Relaxed structures from a DFT study of interstitial F in MgAl2O4 (Fd-3m)

They can include metastable forms and reference structures, such as a clean host or a free molecule. Learned potentials proposed many of the starting structures, and made any amorphous part.

A periodic cell (Al52FMg26O104, charge +1), relaxed in r2SCAN:
183
Lattice="12.1271 4.0424 0 4.0424 0 12.1271 0 -12.1271 4.0424" pbc="T T T"
Mg 9.088 0.985 0.992
O 1.897 -2.122 1.915
O 9.995 -2.135 1.904
O 4.15 0.148 1.911
O 12.236 0.096 1.896
Al 2.024 -4.032 2.008
Al 8.083 -2.027 2.016
Al 6.082 -0.019 2.007
Al 12.102 1.983 2.015
O 3.932 -4.145 2.126
O 6.166 -1.915 2.121
O 7.978 -0.126 2.126
O 10.195 2.086 2.126
Mg 7.071 -5.046 3.032
Mg 3.02 -0.995 3.032
Mg 11.104 -1.005 3.017
O 6.183 -8.204 3.926
O 3.93 -5.938 3.93
O 2.136 -4.131 3.917
O 10.22 -4.14 3.948
O 7.959 -1.918 3.924
O 6.165 -0.117 3.915
O 11.995 2.066 3.947
Al 8.091 -8.084 4.034
Al 10.102 -6.059 4.049
Al 2.02 -6.021 4.015
O 12.024 -5.931 3.957
Al 4.043 -4.028 4.034
Al 12.133 -4.007 4.032
Al 6.056 -2.022 4.034
Al 8.07 -0.021 4.048
Al 10.063 1.963 4.041
O 4.198 -10.203 4.133
O 8.191 -6.171 4.146
O 4.145 -2.113 4.147
O 12.248 -2.091 4.134
O 10.004 -7.977 4.156
O 1.934 -7.937 4.157
O 5.95 -3.924 4.15
O 1.866 0.15 4.16
O 9.977 0.079 4.162
O 8.165 1.873 4.162
Mg 5.079 -7.051 5.022
Mg 9.079 -3.014 5.046
Mg 5.076 0.997 5.048
Mg 0.91 -11.154 5.093
Mg 13.142 0.984 5.068
O 6.019 -10.217 5.938
F 2.282 -9.98 5.886
O 8.188 -7.975 5.942
O 9.985 -6.186 5.949
O 1.931 -6.092 5.944
O 4.156 -3.913 5.946
O 12.273 -3.849 5.918
O 5.948 -2.115 5.949
Al 4.197 -10.08 6.008
Al 2.057 -7.92 6.039
Al 12.117 -1.977 6.05
O 8.176 0.093 5.963
O 9.977 1.886 5.963
O 3.953 -8.196 6.138
Al 10.079 -8.117 6.073
Al 8.082 -6.06 6.058
Al 6.065 -4.029 6.061
Al 4.043 -2.009 6.058
Al 10.084 -0.01 6.078
Al 8.073 2.009 6.07
Al 14.12 4.012 6.084
O 11.978 -8.257 6.215
O 6.176 -5.943 6.171
O 7.979 -4.145 6.176
O 2.129 -1.913 6.17
O 10.209 -1.917 6.181
O 3.903 -0.081 6.16
O 12.001 -0.102 6.184
Mg 11.04 -4.937 6.962
Mg 7.112 -9.094 7.081
Mg 3.059 -5.011 7.086
Mg 7.061 -1.012 7.091
O 12.692 -5.915 7.339
O 3.946 -10.017 7.906
O 2.206 -8.189 7.916
O 10.141 -8.299 7.987
O 7.979 -5.949 7.974
O 6.171 -4.141 7.974
O 3.93 -1.896 7.968
O 12.022 -1.916 7.973
O 10.211 -0.116 7.988
Al 12.054 -8.217 8.129
Al 4.088 -8.047 8.056
Al 6.079 -6.051 8.082
Al 8.077 -4.032 8.091
Al 10.1 -2.016 8.098
Al 4.035 0.012 8.09
Al 12.124 -0.004 8.094
Al 14.148 2.02 8.089
Al 2.159 -10.091 8.203
O 5.964 -7.978 8.179
O 4.168 -6.165 8.179
O 9.985 -3.92 8.205
O 8.186 -2.124 8.208
O 5.938 0.119 8.2
O 14.039 0.114 8.194
O 12.242 1.905 8.197
O 11.708 -6.358 8.338
Mg 9.097 -7.081 9.091
Mg 13.142 -3.058 9.078
Mg 5.052 -3.017 9.097
Mg 9.084 1.008 9.099
O 4.145 -7.996 9.963
O 12.228 -8.017 10.044
O 5.95 -6.184 9.989
O 13.964 -6.141 9.982
O 8.183 -3.929 10.004
O 9.99 -2.135 10.008
O 4.141 0.122 10.006
O 12.243 0.105 9.997
O 14.045 1.909 9.99
Al 6.068 -8.089 10.105
Al 4.042 -6.067 10.097
Al 10.09 -4.046 10.116
Al 8.075 -2.016 10.114
Al 6.051 0.012 10.118
Al 14.15 -0.008 10.1
Al 12.137 2.019 10.097
O 6.161 -9.997 10.215
O 7.97 -8.202 10.216
Al 12.063 -6.098 10.22
O 3.935 -4.158 10.203
O 12.009 -4.19 10.204
O 6.161 -1.894 10.227
O 14.26 -1.93 10.198
O 7.96 -0.101 10.225
O 10.227 2.125 10.2
O 10.174 -5.972 10.276
Mg 3.029 -9.084 11.128
Mg 11.08 -9.13 11.147
Mg 7.066 -5.059 11.116
Mg 11.119 -1.016 11.111
Mg 15.154 3.026 11.115
O 7.963 -9.999 12.021
O 6.162 -8.195 12.014
O 14.251 -8.184 12.017
O 3.933 -5.966 12.002
O 10.216 -4.149 12.025
O 7.961 -1.895 12.026
O 6.156 -0.083 12.047
O 14.261 -0.124 12.003
O 12.034 2.126 12.002
Al 6.055 -10.102 12.131
Al 8.075 -8.087 12.132
O 12.005 -5.957 12.062
Al 4.044 -4.05 12.114
Al 12.119 -4.037 12.138
Al 6.052 -2.011 12.133
Al 14.149 -2.029 12.118
Al 8.081 0.008 12.124
Al 10.144 2.009 12.092
O 4.14 -10.209 12.241
Al 10.073 -6.06 12.162
O 5.953 -3.925 12.23
O 14.03 -3.939 12.239
O 4.144 -2.135 12.234
O 12.238 -2.138 12.228
O 10.001 0.103 12.234
O 9.984 -7.975 12.25
O 8.176 -6.174 12.252
Mg 5.054 -7.068 13.137
Mg 9.085 -3.027 13.13
Mg 13.145 -7.076 13.166
O 5.945 -10.207 14.046
O 8.188 -7.976 14.045
O 12.237 -3.931 14.043
Al 10.102 -8.089 14.149
O 9.986 -6.173 14.053
Al 4.042 -10.096 14.16
Al 8.077 -6.061 14.153
Al 14.147 -4.037 14.156
O 3.936 -8.184 14.265
O 12.019 -8.197 14.257
O 6.172 -5.942 14.25
O 14.264 -5.945 14.274
Mg 7.075 -9.092 15.164

A periodic cell (Al52FMg26O104, atomic moments summing to 0.9 μB), relaxed in r2SCAN:
183
Lattice="12.1271 4.0424 0 4.0424 0 12.1271 0 -12.1271 4.0424" pbc="T T T"
Mg 9.108 1.003 1
O 1.914 -2.118 1.905
O 9.993 -2.12 1.899
O 4.182 0.132 1.854
O 12.236 0.12 1.897
Al 2.022 -4.029 2.015
Al 8.089 -2.017 2.018
Al 6.098 -0.016 1.993
Al 12.121 2.02 2.016
O 3.93 -4.147 2.13
O 6.179 -1.912 2.126
O 7.993 -0.11 2.131
O 10.204 2.126 2.129
Mg 7.069 -5.047 3.026
Mg 3.033 -0.968 3.012
Mg 11.09 -0.972 3.011
O 6.209 -8.194 3.923
O 3.916 -5.945 3.941
O 11.998 -5.92 3.919
O 2.128 -4.13 3.928
O 10.192 -4.127 3.912
O 7.969 -1.9 3.931
O 6.163 -0.092 3.909
O 12.003 2.131 3.937
O 4.384 -10.245 3.966
Al 8.106 -8.065 4.02
Al 1.996 -6.033 4.039
Al 10.106 -6.043 4.032
Al 4.037 -4.029 4.033
Al 12.089 -3.985 4.027
Al 6.062 -2.01 4.033
Al 8.076 0.011 4.042
Al 10.092 2.026 4.041
O 10.012 -7.96 4.142
O 8.202 -6.16 4.14
O 5.948 -3.922 4.142
O 4.15 -2.107 4.134
O 12.214 -2.061 4.127
O 8.183 1.921 4.15
O 1.853 -7.917 4.167
O 1.881 0.133 4.161
O 9.98 0.128 4.157
Mg 0.93 -11.16 5.01
Mg 5.04 -7.091 5.032
Mg 5.019 1.038 5.002
Mg 13.134 1.024 5.049
F 2.555 -10.131 5.106
Mg 9.091 -3.016 5.056
O 6.023 -10.213 5.924
Al 4.188 -10.096 5.941
O 8.203 -7.967 5.933
O 10.001 -6.168 5.945
O 4.151 -3.917 5.94
O 12.118 -3.788 5.929
O 5.954 -2.121 5.941
O 1.875 -6.129 5.96
Al 8.087 -6.06 6.048
Al 6.06 -4.04 6.048
Al 4.048 -2.004 6.046
Al 12.077 -1.947 6.041
O 8.17 0.132 5.951
O 9.974 1.931 5.956
O 3.848 -8.234 6.123
Al 10.102 -8.084 6.057
Al 1.889 -8.013 6.098
Al 10.077 0.032 6.074
Al 14.137 4.034 6.075
O 11.996 -8.221 6.182
O 6.164 -5.962 6.151
O 7.97 -4.155 6.16
O 2.14 -1.905 6.161
O 10.174 -1.858 6.171
O 3.927 -0.086 6.156
O 11.995 -0.068 6.174
O 1.245 -9.853 6.531
Mg 11.15 -5.055 7.045
Mg 7.103 -9.077 7.064
Mg 3.032 -5.036 7.059
Mg 7.068 -1.002 7.071
O 3.831 -10.027 7.844
O 10.195 -8.2 7.974
O 2.126 -8.141 8.015
Al 4.008 -8.075 8.048
O 7.964 -5.966 7.958
O 6.169 -4.16 7.955
O 3.944 -1.898 7.955
O 11.997 -1.88 7.971
O 10.202 -0.084 7.983
Al 12.099 -8.093 8.103
Al 6.055 -6.068 8.06
Al 8.087 -4.05 8.068
Al 10.093 -2.011 8.074
Al 4.046 0.013 8.078
Al 12.119 0.019 8.081
Al 14.165 2.023 8.068
Al 1.968 -10.083 8.196
O 5.919 -7.995 8.156
O 4.147 -6.175 8.165
O 9.997 -3.939 8.179
O 8.186 -2.14 8.179
O 5.95 0.121 8.19
O 14.045 0.117 8.181
O 12.262 1.924 8.174
O 12.113 -6.186 8.318
Mg 9.09 -7.066 9.096
Mg 5.053 -3.034 9.073
Mg 13.1 -2.999 9.112
Mg 9.087 1.039 9.105
O 4.14 -7.991 9.964
O 12.23 -7.987 10.029
O 5.943 -6.183 9.971
O 14.024 -6.166 10.037
O 8.186 -3.944 9.979
O 9.991 -2.14 9.979
O 4.15 0.12 9.991
O 12.257 0.12 9.982
O 14.064 1.916 9.974
Al 8.063 -10.092 10.1
Al 6.048 -8.088 10.09
Al 4.036 -6.067 10.086
Al 10.094 -4.047 10.098
Al 8.077 -2.034 10.085
Al 6.061 -0.003 10.098
Al 14.159 0.005 10.091
Al 12.169 2.043 10.069
O 6.146 -9.99 10.198
O 7.953 -8.185 10.208
Al 12.084 -6.073 10.173
O 3.94 -4.156 10.198
O 12.003 -4.151 10.23
O 6.173 -1.925 10.192
O 14.258 -1.905 10.208
O 7.979 -0.131 10.182
O 10.292 2.138 10.157
O 10.182 -5.955 10.252
Mg 3.036 -9.076 11.133
Mg 11.094 -9.099 11.136
Mg 7.063 -5.061 11.104
Mg 11.143 -1.033 11.075
Mg 15.163 3.035 11.106
O 7.958 -9.986 12.011
O 6.153 -8.189 12.007
O 14.267 -8.19 12.013
O 3.936 -5.957 11.999
O 11.997 -5.947 12.043
O 10.201 -4.145 12.021
O 7.985 -1.916 11.995
O 6.171 -0.145 11.986
O 14.268 -0.108 12.003
O 12.076 2.141 11.986
Al 6.056 -10.097 12.131
Al 8.062 -8.081 12.138
Al 10.075 -6.053 12.148
Al 4.048 -4.04 12.112
Al 12.112 -4.03 12.133
Al 6.068 -2.02 12.11
Al 14.15 -2.016 12.119
Al 8.135 -0.01 12.07
Al 10.219 1.993 12.058
O 4.152 -10.204 12.241
O 9.974 -7.967 12.244
O 5.956 -3.929 12.228
O 14.029 -3.924 12.232
O 4.151 -2.13 12.227
O 12.241 -2.127 12.229
O 10.074 0.069 12.226
O 8.168 -6.174 12.251
Mg 5.054 -7.062 13.14
Mg 13.151 -7.063 13.129
Mg 9.089 -3.025 13.137
O 5.956 -10.207 14.05
O 9.978 -6.173 14.049
O 12.229 -3.922 14.034
Al 10.105 -8.085 14.148
O 8.174 -7.985 14.061
Al 14.14 -4.032 14.137
Al 4.043 -10.088 14.151
O 3.92 -8.171 14.248
O 12.037 -8.174 14.244
Al 8.067 -6.069 14.162
O 14.256 -5.937 14.245
O 6.163 -5.936 14.258
Mg 7.06 -9.119 15.248

A periodic cell (Al52FMg26O104, charge +2, atomic moments summing to 0.9 μB), relaxed in r2SCAN:
183
Lattice="12.1271 4.0424 0 4.0424 0 12.1271 0 -12.1271 4.0424" pbc="T T T"
Mg 9.102 0.992 0.996
O 1.901 -2.13 1.912
O 10.002 -2.138 1.91
O 4.156 0.138 1.913
O 12.239 0.088 1.893
Al 2.029 -4.045 2.008
Al 8.09 -2.022 2.02
Al 6.091 -0.021 2.006
Al 12.118 1.966 2.002
O 3.933 -4.152 2.13
O 6.172 -1.913 2.123
O 7.987 -0.119 2.126
O 10.216 2.109 2.136
Mg 7.072 -5.052 3.037
Mg 3.032 -1.009 3.019
Mg 11.118 -1.017 3.024
O 6.184 -8.211 3.934
O 3.932 -5.949 3.937
O 2.139 -4.144 3.918
O 7.962 -1.91 3.923
O 6.177 -0.112 3.914
O 12.016 2.035 3.94
Al 8.093 -8.094 4.037
Al 10.1 -6.07 4.036
Al 2.029 -6.032 4.018
O 12.029 -5.937 3.951
O 10.231 -4.149 3.968
Al 4.048 -4.035 4.035
Al 12.144 -4.022 4.024
Al 6.06 -2.021 4.033
Al 8.079 -0.017 4.043
Al 10.079 1.957 4.043
O 4.18 -10.21 4.148
O 8.195 -6.182 4.145
O 4.147 -2.115 4.147
O 1.939 -7.962 4.168
O 10.017 -7.985 4.155
O 5.955 -3.925 4.153
O 12.255 -2.114 4.15
O 9.987 0.077 4.159
O 8.193 1.891 4.159
Mg 0.926 -11.197 5.009
Mg 5.073 -7.067 5.03
Mg 9.068 -3.007 5.033
Mg 5.097 0.99 5.057
Mg 13.158 0.959 5.077
O 6.018 -10.22 5.941
O 9.985 -6.202 5.938
O 4.155 -3.913 5.946
O 12.293 -3.88 5.937
O 5.953 -2.115 5.949
F 2.227 -10.056 5.991
Al 4.199 -10.102 6.014
O 8.203 -7.983 5.951
Al 2.063 -7.926 6.037
O 1.934 -6.106 5.952
O 8.188 0.1 5.957
O 9.995 1.893 5.953
O 3.93 -8.223 6.148
Al 10.093 -8.11 6.063
Al 8.073 -6.071 6.055
Al 6.066 -4.031 6.059
Al 4.048 -2.011 6.054
Al 12.125 -1.981 6.06
Al 10.092 -0.014 6.075
Al 8.085 2.014 6.072
Al 14.135 4.02 6.09
O 12.017 -8.231 6.226
O 6.174 -5.95 6.17
O 7.994 -4.153 6.178
O 2.121 -1.899 6.157
O 10.218 -1.937 6.182
O 3.901 -0.077 6.151
O 12.004 -0.111 6.184
Mg 10.916 -4.843 6.862
Mg 7.112 -9.099 7.079
Mg 3.063 -5.012 7.087
Mg 7.072 -1.01 7.085
O 12.591 -5.936 7.43
O 3.967 -10.023 7.919
O 2.16 -8.24 7.915
O 10.216 -8.25 7.995
O 7.982 -5.953 7.973
O 6.169 -4.149 7.97
O 3.925 -1.893 7.959
O 12.022 -1.921 7.975
O 10.214 -0.116 7.981
Al 12.101 -8.294 8.119
Al 4.096 -8.061 8.063
Al 6.078 -6.058 8.081
Al 8.068 -4.032 8.099
Al 10.098 -2.007 8.108
Al 4.04 0.01 8.088
Al 12.126 -0.002 8.093
Al 14.145 2.019 8.086
O 1.858 -11.959 8.174
Al 2.198 -10.107 8.203
O 5.965 -7.983 8.176
O 4.156 -6.185 8.174
O 9.978 -3.909 8.222
O 8.187 -2.125 8.208
O 5.942 0.116 8.19
O 14.039 0.115 8.186
O 12.241 1.911 8.187
O 11.613 -6.132 8.373
Mg 9.098 -7.073 9.101
Mg 13.136 -3.051 9.091
Mg 5.05 -3.019 9.089
Mg 9.092 1.008 9.097
O 4.141 -8.005 9.959
O 12.224 -7.979 9.982
O 5.947 -6.189 9.984
O 13.959 -6.144 9.974
O 8.185 -3.934 10.009
O 9.994 -2.133 10.013
O 4.146 0.117 10.002
O 12.244 0.104 9.992
O 14.045 1.908 9.983
Al 6.073 -8.092 10.105
Al 4.041 -6.072 10.096
Al 10.088 -4.038 10.133
Al 8.078 -2.019 10.115
Al 6.062 0.001 10.102
Al 14.151 -0.008 10.097
Al 12.137 2.016 10.097
O 6.174 -9.996 10.213
O 7.978 -8.2 10.214
O 3.936 -4.162 10.197
O 12.014 -4.186 10.225
O 6.166 -1.904 10.218
O 14.261 -1.931 10.199
O 7.97 -0.106 10.219
O 10.227 2.123 10.206
Al 12.074 -6.081 10.28
O 10.186 -5.968 10.287
Mg 3.03 -9.083 11.135
Mg 11.088 -9.114 11.138
Mg 7.064 -5.066 11.116
Mg 11.125 -1.013 11.116
Mg 15.157 3.015 11.104
O 7.973 -9.999 12.019
O 6.166 -8.198 12.01
O 14.243 -8.179 12.009
O 3.935 -5.972 11.999
O 10.221 -4.151 12.039
O 7.969 -1.905 12.024
O 6.175 -0.106 12.025
O 14.266 -0.123 12.003
O 12.037 2.122 12.005
Al 6.064 -10.104 12.128
Al 8.08 -8.088 12.132
O 12.013 -5.961 12.091
Al 4.047 -4.059 12.108
Al 6.064 -2.027 12.122
Al 14.153 -2.028 12.121
Al 8.092 -0.003 12.118
Al 10.144 2.006 12.097
O 4.144 -10.212 12.236
O 9.993 -7.972 12.25
Al 10.069 -6.059 12.178
Al 12.121 -4.029 12.162
O 5.953 -3.933 12.23
O 14.031 -3.941 12.244
O 4.15 -2.134 12.235
O 12.243 -2.136 12.236
O 10.003 0.104 12.234
O 8.178 -6.176 12.254
Mg 5.058 -7.073 13.132
Mg 9.088 -3.029 13.138
Mg 13.152 -7.084 13.186
O 5.95 -10.215 14.041
O 8.193 -7.98 14.043
O 9.986 -6.177 14.061
O 12.244 -3.929 14.057
Al 4.048 -10.1 14.15
Al 10.105 -8.093 14.154
Al 8.079 -6.068 14.157
Al 14.153 -4.036 14.16
O 3.941 -8.188 14.265
O 12.02 -8.204 14.264
O 6.173 -5.954 14.256
O 14.27 -5.944 14.274
Mg 7.082 -9.099 15.154

A periodic cell (Al24FMg12O48, charge -1), relaxed in r2SCAN:
85
Lattice="-8.0847 -4.0424 4.0424 -4.0424 4.0424 8.0847 -4.0424 8.0847 -4.0424" pbc="T T T"
Al -4.027 6.04 -1.984
Al -6.025 8.051 -1.989
O -5.925 6.157 -1.868
O -9.993 3.922 -0.055
O -4.11 6.169 -0.065
O -5.916 7.971 -0.068
Al -2.012 1.915 -0.033
Al -6.027 6.071 0.037
O -3.856 1.834 0.094
Al -8.078 4.053 0.062
O -6.151 4.184 0.125
O -7.958 5.985 0.134
Mg -11.123 5.047 1.046
Mg -7.028 9.081 1.057
Mg -7.079 1.092 1.208
O -10.237 1.872 1.928
O -2.05 1.868 1.927
O -5.628 2.203 1.949
O -7.977 4.205 1.937
O -6.148 5.974 1.941
O -3.864 0.09 1.973
Al -3.878 2.067 1.995
Al -5.955 4.063 1.999
Al -8.083 6.065 2.043
O -9.998 6.181 2.147
O -8.229 7.999 2.129
O -8.265 -0.181 2.163
O -12.208 3.913 2.175
O -3.99 4.015 2.158
F -7.496 2.036 2.951
Mg -5.055 -0.979 3.074
Mg -9.125 2.988 3.103
Mg -5.002 7.051 3.087
O -10.138 -0.309 3.889
Al -5.934 2.016 3.926
O -5.913 3.904 3.898
O -10.003 7.995 3.946
O -8.214 -1.95 3.962
O -4.066 2.131 3.952
O -8.198 6.177 3.951
Al -8.246 -0.003 4.102
O -6.259 0.161 4.124
Al -12.098 4.037 4.096
Al -3.987 4.059 4.057
Al -10.106 6.069 4.082
Al -8.099 8.083 4.056
O -10.215 4.182 4.213
O -12.009 5.959 4.216
O -6.191 8.168 4.157
O -7.988 9.984 4.162
O -8.898 1.666 4.549
Mg -10.866 1.102 5.033
Mg -7.107 4.971 5.041
Mg -11.109 9.081 5.116
O -6.293 1.94 5.841
O -3.924 4.105 5.996
O -12.029 4.186 6.017
O -10.206 5.977 6.015
O -8.004 8.167 5.954
O -7.969 0.027 6.058
Al -6.115 0 6.062
Al -12.112 6.073 6.135
O -5.963 6.056 6.147
Al -6.104 8.004 6.068
Al -14.149 8.071 6.133
Al -8.234 1.977 6.165
O -8.241 3.902 6.227
Al -10.135 4.066 6.184
O -14.022 6.167 6.231
O -12.232 7.977 6.239
O -10.175 2.226 6.457
Mg -5.095 2.965 7.039
Mg -9.109 -1.037 7.159
Mg -9.05 7.051 7.162
O -12.226 6.178 8.044
O -8.206 2.12 8.059
O -9.993 3.997 8.142
Al -14.142 6.045 8.135
Al -10.142 2.07 8.234
Al -8.093 4.023 8.156
O -6.15 4.071 8.225
O -10.186 0.116 8.286
O -12.038 1.893 8.306
O -10.227 1.9 10.096
Al -12.154 1.985 10.162

A periodic cell (Al24FMg12O48, atomic moments summing to 0.9 μB), relaxed in r2SCAN:
85
Lattice="-8.0847 -4.0424 4.0424 -4.0424 4.0424 8.0847 -4.0424 8.0847 -4.0424" pbc="T T T"
Al -4.105 6.037 -2.028
O -6 6.188 -1.915
O -4.142 6.221 -0.152
O -7.082 2.669 -0.096
O -9.914 3.802 -0.08
O -5.962 8.013 -0.144
Al -2.055 2.023 -0.012
Al -8.071 4.16 -0.007
Al -6.038 6.16 0.022
O -3.967 1.914 0.105
O -7.956 5.987 0.09
O -5.924 4.338 0.205
Mg -7.014 1.035 1.04
Mg -11.116 5.012 0.955
Mg -7.089 9.082 1.011
O -3.956 0.122 1.898
O -10.256 1.865 1.854
O -2.155 1.913 1.889
O -7.943 4.195 1.896
O -6.178 6.048 1.947
Al -2.046 0.007 1.986
Al -4.053 2.037 2.032
Al -8.078 6.095 2.026
O -8.218 -0.106 2.118
O -12.263 3.921 2.067
Al -6.029 4.097 2.062
O -10.011 6.161 2.061
O -8.249 7.984 2.114
O -5.931 2.156 2.195
O -4.124 3.949 2.178
Mg -5.065 -0.985 3.02
Mg -9.097 3.01 2.951
Mg -5.036 7.166 3.078
O -8.211 -1.917 3.922
O -10.029 -0.112 3.913
O -8.26 6.145 3.897
O -10.067 7.949 3.892
Al -8.113 0.008 4.014
Al -6.071 2.035 4.049
O -4.147 2.14 3.965
Al -12.119 4.047 3.97
O -5.951 3.96 3.96
O -10.226 4.119 4.048
Al -10.134 6.019 3.956
O -6.197 0.117 4.129
O -7.996 1.92 4.122
Al -4.04 4.047 4.06
O -12.041 5.948 4.077
Al -8.202 8.032 4.06
O -8.073 9.976 4.132
O -6.381 8.071 4.166
Mg -11.167 1.013 5.02
Mg -7.116 5.075 5.034
Mg -11.14 9.101 5.029
O -10.207 5.896 5.812
O -8.007 0.113 5.92
O -6.207 1.908 5.938
O -12.009 4.124 5.85
Al -6.103 -0.008 6.025
Al -8.112 2.018 6.037
Al -10.115 4.012 5.991
O -3.916 4.144 5.981
Al -12.096 6.039 5.965
Al -14.142 8.064 6.045
O -8.085 8.176 5.977
O -10.015 2.114 6.147
O -8.215 3.923 6.144
Al -6.141 8.045 6.054
O -14.03 6.15 6.171
O -5.977 6.155 6.174
O -12.255 7.956 6.154
Mg -9.128 -0.998 7.034
Mg -5.112 3.044 7.044
Mg -9.239 7.011 7.097
O -10.018 3.925 7.945
F -12.598 5.282 7.896
O -8.216 2.133 7.957
Al -14.321 5.952 8.047
Al -10.118 2.025 8.072
Al -8.117 4.051 8.061
O -10.215 0.111 8.2
O -12.019 1.92 8.21
O -6.211 4.157 8.173
O -10.214 1.895 10.017
Al -12.139 2.029 10.109

A periodic cell (Al24FMg12O48, charge -1), relaxed in r2SCAN:
85
Lattice="-8.0847 -4.0424 4.0424 -4.0424 4.0424 8.0847 -4.0424 8.0847 -4.0424" pbc="T T T"
Al -2.023 4.035 -2.008
Al -4.03 6.063 -2.026
Al -6.061 8.086 -2.015
O -5.929 6.177 -1.916
O -10.001 3.786 -0.096
O -4.136 6.18 -0.105
O -5.93 7.988 -0.106
Al -2.059 2.029 -0.003
Al -8.092 4.056 0.003
F -10.101 6.067 0.009
Al -6.021 6.058 0.011
O -3.944 1.907 0.116
O -6.145 4.134 0.122
O -7.826 5.968 0.098
Mg -7.055 1.003 1.024
Mg -11.121 5.044 1.023
Mg -7.082 9.089 0.999
O -3.931 0.117 1.914
O -10.209 1.892 1.919
O -2.151 1.91 1.923
O -7.98 4.163 1.909
O -6.148 5.946 1.936
Al -4.05 2.026 2.036
Al -6.056 4.053 2.017
Al -8.099 6.068 2.009
O -8.186 -0.116 2.14
O -5.957 2.155 2.132
O -12.232 3.93 2.138
O -4.147 3.934 2.13
O -8.202 7.971 2.127
O -10.009 6.168 2.283
Mg -5.044 -0.998 3.026
Mg -9.11 3.044 3.026
Mg -5.053 7.075 3.041
O -10.019 -0.088 3.929
O -4.148 2.151 3.941
O -5.952 3.944 3.935
O -8.337 -1.922 3.95
Al -8.074 -0.009 4.047
Al -4.031 4.046 4.04
Al -12.118 4.054 4.05
O -8.173 6.191 3.957
O -9.989 8.005 3.965
O -6.166 0.261 4.144
Al -6.074 2.066 4.059
Al -10.097 6.081 4.086
Al -8.092 8.084 4.054
O -8.002 1.944 4.165
O -10.213 4.148 4.176
O -12.02 5.959 4.177
O -6.172 8.187 4.158
O -7.975 9.98 4.153
Mg -11.116 1.015 5.06
Mg -7.072 5.053 5.053
Mg -11.124 9.114 5.068
O -7.968 0.109 5.951
O -6.179 1.947 5.983
O -12.013 4.142 5.96
O -3.923 4.159 5.965
O -10.214 5.957 5.965
O -7.976 8.197 5.964
Al -6.064 -0.004 6.057
Al -8.074 2.032 6.062
Al -10.104 4.044 6.068
Al -12.133 6.057 6.073
Al -14.145 8.092 6.077
O -9.995 2.131 6.171
O -8.197 3.944 6.177
O -14.028 6.142 6.152
O -5.975 6.184 6.155
O -12.24 7.979 6.185
Mg -9.085 -1.026 7.068
Mg -5.043 3.043 7.095
Mg -9.09 7.072 7.077
O -8.189 2.129 7.959
O -9.994 3.939 7.961
O -12.207 6.146 7.97
Al -10.112 2.007 8.052
Al -8.089 4.033 8.088
Al -14.134 6.023 8.076
O -10.218 0.082 8.172
O -12.035 1.898 8.179
O -6.193 4.144 8.201
O -10.201 1.92 9.857
Al -12.111 2.02 10.126

A periodic cell (Al24FMg12O48, charge +2, net moment 1 μB), relaxed in HSE06:
85
Lattice="-8.0847 -4.0424 4.0424 -4.0424 4.0424 8.0847 -4.0424 8.0847 -4.0424" pbc="T T T"
Al -4.042 6.006 -2.06
Al -6.055 8.055 -2.044
O -5.939 6.132 -1.948
O -9.967 3.933 -0.088
Al -6.049 6.007 -0.056
O -4.136 6.071 -0.147
O -5.917 7.914 -0.12
Al -2.003 2.006 -0.026
Al -8.068 4.044 0.019
O -3.915 1.899 0.087
O -6.16 4.127 0.102
O -7.931 5.947 0.1
Mg -7.029 0.993 1.041
Mg -11.18 4.985 0.957
Mg -7.018 9.102 0.981
O -3.909 0.095 1.894
O -10.22 1.894 1.918
O -2.12 1.874 1.875
O -7.938 4.183 1.914
O -6.082 5.945 1.877
F -9.878 6.11 1.946
Al -4.017 2.001 2.007
Al -6.002 4.026 2.006
Al -7.907 6.07 1.973
O -8.169 -0.109 2.132
O -5.913 2.134 2.121
O -4.088 3.914 2.125
O -8.172 7.949 2.092
O -12.217 3.888 2.151
Mg -5.018 -1.007 3.03
Mg -9.076 3.04 3.003
Mg -5.009 7.072 3.038
O -11.665 6.204 3.401
O -8.164 -1.895 3.934
O -9.959 -0.122 3.942
O -4.111 2.135 3.924
O -5.904 3.945 3.905
O -8.13 6.147 3.869
O -9.946 7.926 3.856
Al -8.043 0.023 4.012
Al -6.023 2.051 4.01
Al -12.125 3.821 4.04
Al -4.011 4.052 4.044
Al -8.015 8.098 4.005
O -7.937 1.945 4.117
O -10.251 4.214 4.107
Al -9.896 6.064 4.147
O -6.145 8.189 4.141
O -7.964 9.983 4.138
O -6.125 0.129 4.155
O -12.604 6.053 4.297
Mg -11.097 0.986 5.03
Mg -6.998 5.038 5.048
Mg -11.116 9.072 5.008
O -7.909 0.179 5.913
O -6.136 1.984 5.931
O -12.005 4.158 5.902
O -10.276 5.983 5.912
O -7.965 8.148 5.908
Al -6.007 0.161 6.023
Al -8.063 2.074 6.019
O -3.893 4.165 5.956
O -9.983 2.134 6.138
Al -10.101 4.023 6.066
O -8.209 3.971 6.129
Al -14.127 8.095 6.07
Al -12.153 6.051 6.227
O -14.04 6.162 6.236
O -5.916 6.174 6.167
O -12.216 7.947 6.179
Mg -9.3 -0.776 6.808
Mg -5.009 3.058 7.064
Mg -9.077 7.064 7.076
O -8.176 2.146 7.931
O -9.987 3.944 7.944
O -12.218 6.162 8.04
Al -10.087 2.04 8.093
Al -8.06 4.047 8.069
Al -14.144 6.065 8.115
O -10.196 0.148 8.199
O -11.986 1.925 8.195
O -6.146 4.144 8.176
O -10.177 1.922 9.999
Al -12.087 2.028 10.102
Al -14.12 4.027 10.103
